Relaxed structures: Pb3Si5

A uniaxial stress strained Pb3Si5 along [100]. Positive strain is tensile. Indices refer to the conventional cell of the ordered crystal (Pmm2). The atoms and the rest of the lattice relaxed, so that the only stress is the imposed one.

Pb3Si5 (Pmm2), relaxed in r2SCAN:
{"group": "Pmm2", "cell": {"a": 4.059, "b": 4.241, "c": 12.48}, "sites": [["Pb", "1a", 0, 0, 0.2703], ["Pb", "1c", 0.5, 0, 0.0971], ["Pb", "1c", 0.5, 0, 0.6315], ["Si", "1a", 0, 0, 0.7666], ["Si", "1b", 0, 0.5, 0.3999], ["Si", "1b", 0, 0.5, 0.8645], ["Si", "1d", 0.5, 0.5, 0.502], ["Si", "1d", 0.5, 0.5, 0.9682]]}

Pb3Si5 (Pmm2), -1% uniaxial strain along [100], relaxed in r2SCAN:
{"group": "Pmm2", "cell": {"a": 4.018, "b": 4.246, "c": 12.552}, "sites": [["Pb", "1a", 0, 0, 0.2715], ["Pb", "1c", 0.5, 0, 0.0959], ["Pb", "1c", 0.5, 0, 0.6312], ["Si", "1a", 0, 0, 0.7669], ["Si", "1b", 0, 0.5, 0.4003], ["Si", "1b", 0, 0.5, 0.8638], ["Si", "1d", 0.5, 0.5, 0.5026], ["Si", "1d", 0.5, 0.5, 0.9677]]}

Pb3Si5 (Pmm2), -1% uniaxial strain along [100], relaxed in PBEsol:
{"group": "Pmm2", "cell": {"a": 3.94, "b": 4.252, "c": 12.633}, "sites": [["Pb", "1a", 0, 0, 0.2751], ["Pb", "1c", 0.5, 0, 0.0918], ["Pb", "1c", 0.5, 0, 0.6312], ["Si", "1a", 0, 0, 0.7685], ["Si", "1b", 0, 0.5, 0.4022], ["Si", "1b", 0, 0.5, 0.8614], ["Si", "1d", 0.5, 0.5, 0.5046], ["Si", "1d", 0.5, 0.5, 0.9652]]}

Pb3Si5 (Pmm2), -0.5% uniaxial strain along [100], relaxed in r2SCAN:
{"group": "Pmm2", "cell": {"a": 4.038, "b": 4.244, "c": 12.514}, "sites": [["Pb", "1a", 0, 0, 0.2709], ["Pb", "1c", 0.5, 0, 0.0966], ["Pb", "1c", 0.5, 0, 0.6313], ["Si", "1a", 0, 0, 0.7667], ["Si", "1b", 0, 0.5, 0.4], ["Si", "1b", 0, 0.5, 0.8642], ["Si", "1d", 0.5, 0.5, 0.5023], ["Si", "1d", 0.5, 0.5, 0.968]]}

Pb3Si5 (Pmm2), -0.5% uniaxial strain along [100], relaxed in PBEsol:
{"group": "Pmm2", "cell": {"a": 3.96, "b": 4.248, "c": 12.606}, "sites": [["Pb", "1a", 0, 0, 0.2746], ["Pb", "1c", 0.5, 0, 0.0924], ["Pb", "1c", 0.5, 0, 0.6313], ["Si", "1a", 0, 0, 0.7682], ["Si", "1b", 0, 0.5, 0.402], ["Si", "1b", 0, 0.5, 0.8618], ["Si", "1d", 0.5, 0.5, 0.5043], ["Si", "1d", 0.5, 0.5, 0.9654]]}

Pb3Si5 (Pmm2), +0.5% uniaxial strain along [100], relaxed in r2SCAN:
{"group": "Pmm2", "cell": {"a": 4.079, "b": 4.24, "c": 12.446}, "sites": [["Pb", "1a", 0, 0, 0.2699], ["Pb", "1c", 0.5, 0, 0.0975], ["Pb", "1c", 0.5, 0, 0.6316], ["Si", "1a", 0, 0, 0.7664], ["Si", "1b", 0, 0.5, 0.3997], ["Si", "1b", 0, 0.5, 0.8647], ["Si", "1d", 0.5, 0.5, 0.5018], ["Si", "1d", 0.5, 0.5, 0.9682]]}

Pb3Si5 (Pmm2), +0.5% uniaxial strain along [100], relaxed in PBEsol:
{"group": "Pmm2", "cell": {"a": 4.0, "b": 4.241, "c": 12.542}, "sites": [["Pb", "1a", 0, 0, 0.2733], ["Pb", "1c", 0.5, 0, 0.0937], ["Pb", "1c", 0.5, 0, 0.6316], ["Si", "1a", 0, 0, 0.7678], ["Si", "1b", 0, 0.5, 0.4016], ["Si", "1b", 0, 0.5, 0.8626], ["Si", "1d", 0.5, 0.5, 0.5036], ["Si", "1d", 0.5, 0.5, 0.9659]]}

Pb3Si5 (Pmm2), +1% uniaxial strain along [100], relaxed in r2SCAN:
{"group": "Pmm2", "cell": {"a": 4.099, "b": 4.239, "c": 12.419}, "sites": [["Pb", "1a", 0, 0, 0.2696], ["Pb", "1c", 0.5, 0, 0.0978], ["Pb", "1c", 0.5, 0, 0.6318], ["Si", "1a", 0, 0, 0.7663], ["Si", "1b", 0, 0.5, 0.3997], ["Si", "1b", 0, 0.5, 0.8649], ["Si", "1d", 0.5, 0.5, 0.5017], ["Si", "1d", 0.5, 0.5, 0.9682]]}

Pb3Si5 (Pmm2), +1% uniaxial strain along [100], relaxed in PBEsol:
{"group": "Pmm2", "cell": {"a": 4.02, "b": 4.239, "c": 12.504}, "sites": [["Pb", "1a", 0, 0, 0.2725], ["Pb", "1c", 0.5, 0, 0.0945], ["Pb", "1c", 0.5, 0, 0.6317], ["Si", "1a", 0, 0, 0.7676], ["Si", "1b", 0, 0.5, 0.4012], ["Si", "1b", 0, 0.5, 0.863], ["Si", "1d", 0.5, 0.5, 0.5032], ["Si", "1d", 0.5, 0.5, 0.9663]]}

Pb3Si5 (Pmm2), +1% uniaxial strain along [100], other dimensions held, relaxed in r2SCAN:
{"group": "Pmm2", "cell": {"a": 4.099, "b": 4.242, "c": 12.478}, "sites": [["Pb", "1a", 0, 0, 0.2697], ["Pb", "1c", 0.5, 0, 0.0978], ["Pb", "1c", 0.5, 0, 0.6318], ["Si", "1a", 0, 0, 0.7662], ["Si", "1b", 0, 0.5, 0.3999], ["Si", "1b", 0, 0.5, 0.8648], ["Si", "1d", 0.5, 0.5, 0.5017], ["Si", "1d", 0.5, 0.5, 0.9681]]}

Pb3Si5 (Pmm2), +1% uniaxial strain along [100], other dimensions held, relaxed in PBEsol:
{"group": "Pmm2", "cell": {"a": 4.02, "b": 4.244, "c": 12.576}, "sites": [["Pb", "1a", 0, 0, 0.2731], ["Pb", "1c", 0.5, 0, 0.094], ["Pb", "1c", 0.5, 0, 0.6318], ["Si", "1a", 0, 0, 0.7674], ["Si", "1b", 0, 0.5, 0.4017], ["Si", "1b", 0, 0.5, 0.8628], ["Si", "1d", 0.5, 0.5, 0.5034], ["Si", "1d", 0.5, 0.5, 0.9658]]}
